Relaxed structures: Nb4VGa3

Films of Nb4VGa3 with (101) faces were cut to different thicknesses. Each has the bulk's composition, and bare surfaces. Indices refer to the conventional cell of the ordered crystal (I4/mcm). The in-plane lattice was held at the bulk's, and all atoms relaxed.

The (101) surface of Nb4VGa3 (I4/mcm), 4.4 Å film, relaxed in r2SCAN:
16
Lattice="7.6206 -0.0015 0 -0.8178 7.5766 0 0 0 16.7413" pbc="T T F"
Nb 1.12 2.235 6.786
Ga 6.25 1.234 6.996
Ga 4.815 4.629 7.026
Nb -0.612 6.355 7.114
Ga 1.831 7.438 7.13
V 2.164 4.791 7.598
Nb 3.742 2.186 7.89
Nb 6.983 3.627 8.366
Nb 4.174 6.879 8.376
Nb 0.612 0.745 8.851
V 1.373 5.718 9.143
Ga 1.705 3.07 9.611
Nb 4.149 4.153 9.627
Ga 5.725 1.696 9.745
Ga 6.342 5.878 9.716
Nb 3.235 0.696 9.956

The (101) surface of Nb4VGa3 (I4/mcm), 4.4 Å film, relaxed in PBEsol:
16
Lattice="7.5694 0 0 -0.8109 7.5258 0 0 0 16.7413" pbc="T T F"
Nb 1.118 2.285 6.812
Ga 6.204 1.233 6.988
Ga 4.756 4.575 6.998
Nb -0.61 6.284 7.143
Ga 1.823 7.383 7.126
V 2.129 4.749 7.586
Nb 3.712 2.163 7.907
Nb 6.924 3.616 8.371
Nb 4.161 6.823 8.37
Nb 0.614 0.75 8.835
V 1.386 5.689 9.155
Ga 1.692 3.055 9.615
Nb 4.125 4.154 9.598
Ga 6.328 5.863 9.744
Ga 5.691 1.68 9.753
Nb 3.208 0.627 9.929

The (101) surface of Nb4VGa3 (I4/mcm), 6.7 Å film, relaxed in r2SCAN:
24
Lattice="7.6206 -0.0015 0 -0.8178 7.5766 0 0 0 18.9662" pbc="T T F"
Nb 1.273 2.242 6.682
Ga 6.32 1.153 6.946
Ga 4.772 4.722 7.066
Nb 6.913 6.43 7.115
Nb 3.781 2.223 7.613
V 2.245 4.764 7.551
Ga 1.729 7.421 7.578
Nb 7.094 3.615 8.001
Nb 4.154 6.94 8.55
Nb 0.384 0.612 9.174
Ga 1.733 2.979 9.306
Ga 5.62 1.877 9.483
V 1.324 5.58 9.483
Ga 6.314 5.707 9.66
Nb 4.106 4.112 9.792
Nb 3.191 0.963 10.416
Nb 7.19 3.528 10.965
Nb 6.161 0.086 11.353
Ga 3.11 6.18 11.388
V 0.414 6.408 11.416
Ga 0.919 1.34 11.9
Nb 2.388 3.652 11.851
Ga 4.825 2.495 12.02
Nb 5.631 5.17 12.284

The (101) surface of Nb4VGa3 (I4/mcm), 6.7 Å film, relaxed in PBEsol:
24
Lattice="7.5694 0 0 -0.8109 7.5258 0 0 0 18.9662" pbc="T T F"
Nb 1.262 2.222 6.726
Ga 6.264 1.143 6.945
Ga 4.731 4.698 7.081
Nb 6.877 6.384 7.134
Nb 3.755 2.217 7.63
V 2.208 4.74 7.569
Ga 1.729 7.372 7.573
Nb 7.039 3.591 8.013
Nb 4.126 6.899 8.575
Nb 0.389 0.615 9.166
Ga 1.72 2.963 9.316
Ga 5.584 1.866 9.483
V 1.324 5.552 9.483
Ga 6.277 5.668 9.65
Nb 4.085 4.093 9.8
Nb 3.174 0.956 10.391
Nb 7.142 3.499 10.953
Nb 6.127 0.086 11.337
Ga 3.09 6.149 11.393
V 0.422 6.344 11.397
Nb 2.367 3.636 11.832
Ga 0.921 1.323 11.885
Ga 4.792 2.466 12.021
Nb 5.589 5.134 12.24

The (101) surface of Nb4VGa3 (I4/mcm), 8.9 Å film, relaxed in r2SCAN:
32
Lattice="7.6206 -0.0015 0 -0.8178 7.5766 0 0 0 21.191" pbc="T T F"
Nb 1.307 2.113 6.809
Ga 6.383 1.123 6.928
Ga 4.829 4.829 6.95
Nb -0.571 6.379 7.273
Nb 3.889 2.358 7.486
V 2.294 4.811 7.47
Ga 1.839 7.441 7.543
Nb 7.044 3.624 8.045
Nb 4.234 6.92 8.569
Nb 0.375 0.682 9.231
Ga 1.733 3.101 9.298
Ga 5.62 1.853 9.447
V 1.353 5.646 9.414
Nb 4.168 4.162 9.634
Ga 6.379 5.737 9.919
Nb 3.161 0.969 10.148
Nb 7.181 3.428 11.043
Ga 3.145 6.236 11.272
Nb 6.174 0.235 11.557
Ga 4.722 2.543 11.744
V 0.551 6.328 11.777
Ga 0.989 1.297 11.893
Nb 2.347 3.716 11.96
Nb 5.291 5.053 12.622
Nb 3.298 0.773 13.146
Ga 0.065 4.533 13.648
Nb 6.454 2.038 13.705
V -0.391 7.163 13.721
Nb 2.475 5.595 13.918
Ga 4.695 7.144 14.241
Ga 3.96 3.273 14.263
Nb 1.415 2.284 14.382

The (101) surface of Nb4VGa3 (I4/mcm), 8.9 Å film, relaxed in PBEsol:
32
Lattice="7.5694 0 0 -0.8109 7.5258 0 0 0 21.191" pbc="T T F"
Ga 6.338 1.092 6.946
Nb 1.334 2.07 6.91
Ga 4.808 4.834 6.975
Nb -0.505 6.3 7.334
Nb 3.892 2.368 7.494
V 2.275 4.765 7.508
Ga 1.892 7.378 7.519
Nb 6.984 3.595 8.05
Nb 4.227 6.876 8.623
Nb 0.376 0.671 9.229
Ga 1.697 3.088 9.346
V 1.351 5.62 9.407
Ga 5.598 1.853 9.462
Nb 4.137 4.143 9.641
Ga 6.348 5.678 9.928
Nb 3.143 0.974 10.096
Nb 7.131 3.395 11.095
Ga 3.114 6.217 11.263
Nb 6.136 0.226 11.55
Ga 4.676 2.517 11.729
Ga 1.007 1.281 11.845
V 0.542 6.275 11.784
Nb 2.328 3.698 11.962
Nb 5.236 5.019 12.568
Nb 3.29 0.774 13.141
Nb 6.382 2.001 13.697
Ga 0.001 4.517 13.672
V -0.382 7.13 13.683
Nb 2.398 5.595 13.857
Ga 3.936 3.277 14.245
Ga 4.655 7.061 14.216
Nb 1.37 2.299 14.281
